Computed properties of TaOsAgO6 (P312)

This crystal was modelled from TaRuAgO6 (P312) by replacing Ru by Os.

How was it computed?
r2SCAN: meta-GGA DFT (VASP), gave the structure
PBEsol: plane-wave DFT (VASP), relaxed for itself
MACE-MPA-0: machine-learned potential, relaxed for itself

Computing times, on virtual CPUs of a shared Intel Xeon server
Method | k-points | One run
r2SCAN (VASP) | 7×7×7 | not given
r2SCAN (GPAW) | 7×7×7 | 4.9 min on 8 CPUs
PBEsol (VASP) | 7×7×7 | not given
rMS-RPBEl (VASP) | 7×7×7 | not given
HSE06 (VASP) | 4×4×4 | not given
MACE-MPA-0 | n/a | under 1 s on 1 CPU
One run is the wall time to compute the 9-atom cell from scratch, at fixed geometry with those k-points, plus any analysis of its bands, orbitals and charges, which differs between methods.

r2SCAN tends to overstate a metal's moments. The density of states is a broadened average over interpolated bands, and can be 20% or more from the value at the Fermi level itself. The spins were started parallel, and another order may lie lower.

What does the calculation predict?
Property | r2SCAN | PBEsol | MACE-MPA-0
Formation energy (eV/atom) | −1.614 | −1.487 | n/a
Spin moment per atom (μB) | 0.22 | 0.20 | n/a
Volume per atom (Å³) | 12.63 | 12.37 | 13.38
Bulk modulus (GPa) | n/a | n/a | 60
Density of states at E_F (states/eV per atom) | 0.24 | 0.45 | n/a

It has no band gap in r2SCAN, and the states at the Fermi level are mainly Os d and O p.

What is known of its stability?
At 0 K, MACE-MPA-0 finds no imaginary vibration in a supercell of 72 atoms.

Where are the atoms?
The crystal is trigonal (P312). Its primitive cell in extended XYZ format, in Å:
9
Lattice="5.2283 0 0 -2.6141 4.5278 0 0 0 4.8034" pbc="T T T"
O -0.948 1.697 1.328
O 1.618 2.858 1.328
O -0.67 4.5 1.328
O 0.67 4.5 3.476
O 0.948 1.697 3.476
O -1.618 2.858 3.476
Os 0 3.019 2.402
Ag 0 0 0
Ta 2.614 1.509 2.402